Relaxed structures: RuAl6

In RuAl6, one Ru atom in 4 was replaced by Mg, Cr or Ge. All runs used one cell of 28 atoms, in which the atoms and the lattice relaxed.

Mg substituting for Ru in RuAl6 (Cmcm), 1 in 4, relaxed in r2SCAN:
{"group": "Imm2", "cell": {"a": 7.562, "b": 17.714, "c": 6.718}, "sites": [["Al", "4c", 0.1767, 0, 0.2921], ["Al", "4c", 0.1921, 0.5, 0.3405], ["Al", "4d", 0, 0.0773, 0.6424], ["Al", "4d", 0, 0.1958, 0.3723], ["Al", "4d", 0, 0.3585, 0.2995], ["Al", "4d", 0, 0.4222, 0.6438], ["Al", "8e", 0.1773, 0.1287, 0.0222], ["Al", "8e", 0.1822, 0.2391, 0.7119], ["Al", "8e", 0.1967, 0.3704, 0.9568], ["Mg", "2b", 0, 0.5, 0.0072], ["Ru", "2a", 0, 0, 0.9718], ["Ru", "4d", 0, 0.256, 0.0382]]}

Mg substituting for Ru in RuAl6 (Cmcm), 1 in 4, relaxed in PBEsol:
{"group": "Imm2", "cell": {"a": 7.576, "b": 17.705, "c": 6.73}, "sites": [["Al", "4c", 0.1755, 0, 0.7066], ["Al", "4c", 0.1928, 0.5, 0.6608], ["Al", "4d", 0, 0.0774, 0.3565], ["Al", "4d", 0, 0.1956, 0.6285], ["Al", "4d", 0, 0.3581, 0.7001], ["Al", "4d", 0, 0.4216, 0.3558], ["Al", "8e", 0.1767, 0.1289, 0.9782], ["Al", "8e", 0.1817, 0.2398, 0.2887], ["Al", "8e", 0.1974, 0.3705, 0.0428], ["Mg", "2b", 0, 0.5, 0.9926], ["Ru", "2a", 0, 0, 0.0276], ["Ru", "4d", 0, 0.2563, 0.9621]]}

Mg substituting for Ru in RuAl6 (Cmcm), 1 in 4, relaxed in r2SCAN+rVV10:
{"group": "Imm2", "cell": {"a": 7.555, "b": 17.684, "c": 6.707}, "sites": [["Al", "4c", 0.1766, 0, 0.2925], ["Al", "4c", 0.1919, 0.5, 0.3401], ["Al", "4d", 0, 0.0773, 0.6425], ["Al", "4d", 0, 0.1955, 0.3719], ["Al", "4d", 0, 0.3581, 0.3004], ["Al", "4d", 0, 0.4222, 0.6442], ["Al", "8e", 0.1773, 0.1287, 0.0219], ["Al", "8e", 0.1821, 0.2395, 0.7113], ["Al", "8e", 0.1968, 0.3705, 0.9575], ["Mg", "2b", 0, 0.5, 0.007], ["Ru", "2a", 0, 0, 0.9718], ["Ru", "4d", 0, 0.2559, 0.0376]]}

Mg substituting for Ru in RuAl6 (Cmcm), 1 in 4, relaxed in HSE06:
{"group": "Imm2", "cell": {"a": 7.565, "b": 17.725, "c": 6.744}, "sites": [["Al", "4c", 0.1752, 0, 0.7077], ["Al", "4c", 0.1934, 0.5, 0.6614], ["Al", "4d", 0, 0.0768, 0.3575], ["Al", "4d", 0, 0.1957, 0.6282], ["Al", "4d", 0, 0.3586, 0.7013], ["Al", "4d", 0, 0.4211, 0.3568], ["Al", "8e", 0.1762, 0.1288, 0.9784], ["Al", "8e", 0.1812, 0.2399, 0.2877], ["Al", "8e", 0.1974, 0.3704, 0.0422], ["Mg", "2b", 0, 0.5, 0.993], ["Ru", "2a", 0, 0, 0.0276], ["Ru", "4d", 0, 0.2564, 0.96]]}

Cr substituting for Ru in RuAl6 (Cmcm), 1 in 4, relaxed in r2SCAN:
{"group": "Imm2", "cell": {"a": 7.507, "b": 17.802, "c": 6.493}, "sites": [["Al", "4c", 0.1799, 0.5, 0.711], ["Al", "4c", 0.1832, 0, 0.7027], ["Al", "4d", 0, 0.0761, 0.3588], ["Al", "4d", 0, 0.1746, 0.6406], ["Al", "4d", 0, 0.3269, 0.6395], ["Al", "4d", 0, 0.4266, 0.3558], ["Al", "8e", 0.1767, 0.3766, 0.0028], ["Al", "8e", 0.1789, 0.1253, 0.9991], ["Al", "8e", 0.1815, 0.2476, 0.2949], ["Cr", "2b", 0, 0.5, 0.0361], ["Ru", "2a", 0, 0, 0.038], ["Ru", "4d", 0, 0.2508, 0.9608]]}

Cr substituting for Ru in RuAl6 (Cmcm), 1 in 4, relaxed in PBEsol:
{"group": "Imm2", "cell": {"a": 7.504, "b": 17.823, "c": 6.504}, "sites": [["Al", "4c", 0.1795, 0.5, 0.7117], ["Al", "4c", 0.1829, 0, 0.7035], ["Al", "4d", 0, 0.0761, 0.3589], ["Al", "4d", 0, 0.1744, 0.6404], ["Al", "4d", 0, 0.3267, 0.6387], ["Al", "4d", 0, 0.4265, 0.3558], ["Al", "8e", 0.1766, 0.3766, 0.0028], ["Al", "8e", 0.1787, 0.1253, 0.9993], ["Al", "8e", 0.1812, 0.2477, 0.2944], ["Cr", "2b", 0, 0.5, 0.0372], ["Ru", "2a", 0, 0, 0.0386], ["Ru", "4d", 0, 0.2508, 0.9601]]}

Cr substituting for Ru in RuAl6 (Cmcm), 1 in 4, relaxed in r2SCAN+rVV10:
{"group": "Imm2", "cell": {"a": 7.5, "b": 17.77, "c": 6.485}, "sites": [["Al", "4c", 0.1799, 0.5, 0.7106], ["Al", "4c", 0.1832, 0, 0.7024], ["Al", "4d", 0, 0.0762, 0.3587], ["Al", "4d", 0, 0.1746, 0.6407], ["Al", "4d", 0, 0.3271, 0.6398], ["Al", "4d", 0, 0.4265, 0.3556], ["Al", "8e", 0.1768, 0.3766, 0.0029], ["Al", "8e", 0.1789, 0.1253, 0.999], ["Al", "8e", 0.1814, 0.2476, 0.2953], ["Cr", "2b", 0, 0.5, 0.0358], ["Ru", "2a", 0, 0, 0.0377], ["Ru", "4d", 0, 0.2508, 0.9611]]}

Cr substituting for Ru in RuAl6 (Cmcm), 1 in 4, relaxed in HSE06:
{"group": "Imm2", "cell": {"a": 7.505, "b": 17.811, "c": 6.506}, "sites": [["Al", "4c", 0.1795, 0.5, 0.715], ["Al", "4c", 0.1832, 0, 0.7053], ["Al", "4d", 0, 0.0762, 0.3588], ["Al", "4d", 0, 0.174, 0.641], ["Al", "4d", 0, 0.3258, 0.6367], ["Al", "4d", 0, 0.4268, 0.3572], ["Al", "8e", 0.1759, 0.3768, 0.0026], ["Al", "8e", 0.1781, 0.1254, 0.9998], ["Al", "8e", 0.1814, 0.2474, 0.2919], ["Cr", "2b", 0, 0.5, 0.0388], ["Ru", "2a", 0, 0, 0.0406], ["Ru", "4d", 0, 0.2511, 0.9579]]}

Ge substituting for Ru in RuAl6 (Cmcm), 1 in 4, relaxed in r2SCAN:
{"group": "Imm2", "cell": {"a": 7.608, "b": 17.688, "c": 6.622}, "sites": [["Al", "4c", 0.1794, 0, 0.7204], ["Al", "4c", 0.1865, 0.5, 0.6592], ["Al", "4d", 0, 0.0751, 0.373], ["Al", "4d", 0, 0.1883, 0.6345], ["Al", "4d", 0, 0.3418, 0.6642], ["Al", "4d", 0, 0.4242, 0.3455], ["Al", "8e", 0.1771, 0.1276, 0.9907], ["Al", "8e", 0.1804, 0.2466, 0.299], ["Al", "8e", 0.1919, 0.3726, 0.0245], ["Ge", "2b", 0, 0.5, 0.9705], ["Ru", "2a", 0, 0, 0.0462], ["Ru", "4d", 0, 0.2545, 0.9663]]}

Ge substituting for Ru in RuAl6 (Cmcm), 1 in 4, relaxed in PBEsol:
{"group": "Imm2", "cell": {"a": 7.603, "b": 17.666, "c": 6.664}, "sites": [["Al", "4c", 0.178, 0, 0.7182], ["Al", "4c", 0.1882, 0.5, 0.6622], ["Al", "4d", 0, 0.0758, 0.3695], ["Al", "4d", 0, 0.1893, 0.6339], ["Al", "4d", 0, 0.3442, 0.6691], ["Al", "4d", 0, 0.4241, 0.3467], ["Al", "8e", 0.1769, 0.1279, 0.989], ["Al", "8e", 0.1803, 0.2452, 0.2971], ["Al", "8e", 0.1923, 0.3727, 0.0277], ["Ge", "2b", 0, 0.5, 0.9709], ["Ru", "2a", 0, 0, 0.0437], ["Ru", "4d", 0, 0.2551, 0.9653]]}

Ge substituting for Ru in RuAl6 (Cmcm), 1 in 4, relaxed in r2SCAN+rVV10:
{"group": "Imm2", "cell": {"a": 7.6, "b": 17.656, "c": 6.613}, "sites": [["Al", "4c", 0.1792, 0, 0.28], ["Al", "4c", 0.1864, 0.5, 0.3401], ["Al", "4d", 0, 0.0752, 0.6275], ["Al", "4d", 0, 0.188, 0.3651], ["Al", "4d", 0, 0.3415, 0.3362], ["Al", "4d", 0, 0.4241, 0.6547], ["Al", "8e", 0.1771, 0.1275, 0.009], ["Al", "8e", 0.1802, 0.2468, 0.7006], ["Al", "8e", 0.1918, 0.3727, 0.9763], ["Ge", "2b", 0, 0.5, 0.0284], ["Ru", "2a", 0, 0, 0.9541], ["Ru", "4d", 0, 0.2545, 0.0335]]}

Ge substituting for Ru in RuAl6 (Cmcm), 1 in 4, relaxed in HSE06:
{"group": "Imm2", "cell": {"a": 7.614, "b": 17.678, "c": 6.668}, "sites": [["Al", "4c", 0.1778, 0, 0.7205], ["Al", "4c", 0.1905, 0.5, 0.6612], ["Al", "4d", 0, 0.0752, 0.3723], ["Al", "4d", 0, 0.19, 0.6332], ["Al", "4d", 0, 0.3444, 0.6691], ["Al", "4d", 0, 0.4243, 0.3474], ["Al", "8e", 0.1764, 0.1281, 0.9889], ["Al", "8e", 0.1802, 0.2452, 0.296], ["Al", "8e", 0.1922, 0.3727, 0.029], ["Ge", "2b", 0, 0.5, 0.9642], ["Ru", "2a", 0, 0, 0.0453], ["Ru", "4d", 0, 0.2555, 0.9638]]}
